Relaxed structures: Ta3Al5

Shear strain was applied to Ta3Al5 between [010] and [100]. The strain is the decrease of the right angle between them, in hundredths of a radian. Only the atoms relaxed in the strained cells.

Ta3Al5 (Pmmm), +1.8% shear strain between [010] and [100], relaxed in PBE (GPAW):
{"group": "P2/m", "cell": {"a": 3.876, "b": 8.31, "c": 4.078, "beta": 91.03}, "sites": [["Al", "1a", 0, 0, 0], ["Al", "1b", 0, 0.5, 0], ["Al", "1h", 0.5, 0.5, 0.5], ["Al", "2j", 0.5, 0.2412, 0], ["Ta", "1g", 0.5, 0, 0.5], ["Ta", "2k", 0, 0.2673, 0.5]]}

Ta3Al5 (Pmmm), +3.6% shear strain between [010] and [100], relaxed in PBE (GPAW):
{"group": "P2/m", "cell": {"a": 3.877, "b": 8.31, "c": 4.078, "beta": 92.06}, "sites": [["Al", "1a", 0, 0, 0], ["Al", "1b", 0, 0.5, 0], ["Al", "1h", 0.5, 0.5, 0.5], ["Al", "2j", 0.5, 0.2412, 0], ["Ta", "1g", 0.5, 0, 0.5], ["Ta", "2k", 0, 0.2672, 0.5]]}

Ta3Al5 (Pmmm), +5.4% shear strain between [010] and [100], relaxed in PBE (GPAW):
{"group": "P2/m", "cell": {"a": 3.878, "b": 8.31, "c": 4.079, "beta": 93.09}, "sites": [["Al", "1a", 0, 0, 0], ["Al", "1b", 0, 0.5, 0], ["Al", "1h", 0.5, 0.5, 0.5], ["Al", "2j", 0.5, 0.2413, 0], ["Ta", "1g", 0.5, 0, 0.5], ["Ta", "2k", 0, 0.2672, 0.5]]}
